Relaxed structures: K2PtCl6

In K2PtCl6, one K atom in 8 was replaced by Rb, Sr or Cs. All runs used one cell of 36 atoms, in which the atoms and the lattice relaxed.

Rb substituting for K in K2PtCl6 (Fm-3m), 1 in 8, relaxed in PBEsol (VASP):
{"group": "P-43m", "cell": {"a": 9.733}, "sites": [["Cl", "12i", 0.0129, 0.2518, 0.7482], ["Cl", "12i", 0.2508, 0.2508, 0.5112], ["K", "1b", 0.5, 0.5, 0.5], ["K", "3c", 0, 0.5, 0.5], ["K", "3d", 0, 0, 0.5], ["Pt", "4e", 0.251, 0.251, 0.749], ["Rb", "1a", 0, 0, 0]]}

Sr substituting for K in K2PtCl6 (Fm-3m), 1 in 8, spin-polarized, relaxed in PBEsol (VASP):
{"group": "P-43m", "cell": {"a": 9.625}, "sites": [["Cl", "12i", 0.0037, 0.2407, 0.7593], ["Cl", "12i", 0.2463, 0.2463, 0.512], ["K", "1b", 0.5, 0.5, 0.5], ["K", "3c", 0, 0.5, 0.5], ["K", "3d", 0, 0, 0.5], ["Pt", "4e", 0.2458, 0.2458, 0.7542], ["Sr", "1a", 0, 0, 0]]}

Cs substituting for K in K2PtCl6 (Fm-3m), 1 in 8, relaxed in PBEsol (VASP):
{"group": "P-43m", "cell": {"a": 9.772}, "sites": [["Cl", "12i", 0.0154, 0.255, 0.745], ["Cl", "12i", 0.2522, 0.2522, 0.5104], ["Cs", "1a", 0, 0, 0], ["K", "1b", 0.5, 0.5, 0.5], ["K", "3c", 0, 0.5, 0.5], ["K", "3d", 0, 0, 0.5], ["Pt", "4e", 0.2528, 0.2528, 0.7472]]}
